Relaxed structures: ZrTe

In ZrTe, every Te atom was replaced by S or Se. Each began in the structure of ZrTe, and the atoms and the lattice relaxed within its symmetry.

ZrTe (P-6m2), relaxed in AM05 (VASP):
{"group": "P-6m2", "cell": {"a": 3.729, "c": 3.857}, "sites": [["Te", "1d", "1/3", "2/3", 0.5], ["Zr", "1a", 0, 0, 0]]}

ZrTe (P-6m2), relaxed in TM (VASP):
{"group": "P-6m2", "cell": {"a": 3.737, "c": 3.882}, "sites": [["Te", "1d", "1/3", "2/3", 0.5], ["Zr", "1a", 0, 0, 0]]}

ZrS (P-6m2), relaxed in r2SCAN (our DFT code):
{"group": "P-6m2", "cell": {"a": 3.457, "c": 3.46}, "sites": [["S", "1d", "1/3", "2/3", 0.5], ["Zr", "1a", 0, 0, 0]]}

ZrS (P-6m2), relaxed in TM (VASP):
{"group": "P-6m2", "cell": {"a": 3.428, "c": 3.461}, "sites": [["S", "1d", "1/3", "2/3", 0.5], ["Zr", "1a", 0, 0, 0]]}

ZrS (P-6m2), relaxed in r2SCAN+SOC (our DFT code):
{"group": "P-6m2", "cell": {"a": 3.457, "c": 3.46}, "sites": [["S", "1d", "1/3", "2/3", 0.5], ["Zr", "1a", 0, 0, 0]]}

ZrS (P-6m2), relaxed in HISS (our DFT code):
{"group": "P-6m2", "cell": {"a": 3.429, "c": 3.441}, "sites": [["S", "1d", "1/3", "2/3", 0.5], ["Zr", "1a", 0, 0, 0]]}

ZrS (P-6m2), relaxed in HSE06 (our DFT code):
{"group": "P-6m2", "cell": {"a": 3.433, "c": 3.442}, "sites": [["S", "1d", "1/3", "2/3", 0.5], ["Zr", "1a", 0, 0, 0]]}

ZrSe (P-6m2), relaxed in AM05 (VASP):
{"group": "P-6m2", "cell": {"a": 3.528, "c": 3.598}, "sites": [["Se", "1d", "1/3", "2/3", 0.5], ["Zr", "1a", 0, 0, 0]]}

ZrSe (P-6m2), relaxed in TM (VASP):
{"group": "P-6m2", "cell": {"a": 3.543, "c": 3.629}, "sites": [["Se", "1d", "1/3", "2/3", 0.5], ["Zr", "1a", 0, 0, 0]]}

ZrSe (P-6m2), relaxed in r2SCAN+SOC (our DFT code):
{"group": "P-6m2", "cell": {"a": 3.58, "c": 3.625}, "sites": [["Se", "1d", "1/3", "2/3", 0.5], ["Zr", "1a", 0, 0, 0]]}

ZrSe (P-6m2), held on the lattice of ZrTe, relaxed in r2SCAN (our DFT code):
{"group": "P-6m2", "cell": {"a": 3.806, "c": 3.868}, "sites": [["Se", "1d", "1/3", "2/3", 0.5], ["Zr", "1a", 0, 0, 0]]}

ZrSe (P-6m2), held on the lattice of ZrTe, relaxed in PBEsol (our DFT code):
{"group": "P-6m2", "cell": {"a": 3.737, "c": 3.854}, "sites": [["Se", "1d", "1/3", "2/3", 0.5], ["Zr", "1a", 0, 0, 0]]}

ZrSe (P-6m2), held on the lattice of ZrTe, relaxed in TM (VASP):
{"group": "P-6m2", "cell": {"a": 3.737, "c": 3.882}, "sites": [["Se", "1d", "1/3", "2/3", 0.5], ["Zr", "1a", 0, 0, 0]]}

ZrSe (P-6m2), held on the lattice of ZrTe, relaxed in r2SCAN+SOC (our DFT code):
{"group": "P-6m2", "cell": {"a": 3.805, "c": 3.869}, "sites": [["Se", "1d", "1/3", "2/3", 0.5], ["Zr", "1a", 0, 0, 0]]}

ZrSe (P-6m2), held on the lattice of ZrTe, relaxed in HISS (our DFT code):
{"group": "P-6m2", "cell": {"a": 3.769, "c": 3.844}, "sites": [["Se", "1d", "1/3", "2/3", 0.5], ["Zr", "1a", 0, 0, 0]]}

ZrSe (P-6m2), held on the lattice of ZrTe, relaxed in HSE06 (our DFT code):
{"group": "P-6m2", "cell": {"a": 3.771, "c": 3.852}, "sites": [["Se", "1d", "1/3", "2/3", 0.5], ["Zr", "1a", 0, 0, 0]]}
